Relaxed structures: MoCuAl10

In MoCuAl10, every Mo atom was replaced by Ta or W. Each began in the structure of MoCuAl10, and the atoms and the lattice relaxed within its symmetry.

MoCuAl10 (R-3), relaxed in PBEsol (VASP):
{"group": "R-3", "cell": {"a": 4.92, "c": 26.355}, "sites": [["Al", "6c", 0, 0, 0.1697], ["Al", "6c", 0, 0, 0.333], ["Al", "18f", 0.0006, 0.6548, 0.75], ["Cu", "3b", 0, 0, 0.5], ["Mo", "3a", 0, 0, 0]]}

WCuAl10 (R-3), relaxed in PBEsol (VASP):
{"group": "R-3", "cell": {"a": 4.888, "c": 26.657}, "sites": [["Al", "6c", 0, 0, 0.1693], ["Al", "6c", 0, 0, 0.3331], ["Al", "18f", 0.0011, 0.6562, 0.75], ["Cu", "3b", 0, 0, 0.5], ["W", "3a", 0, 0, 0]]}
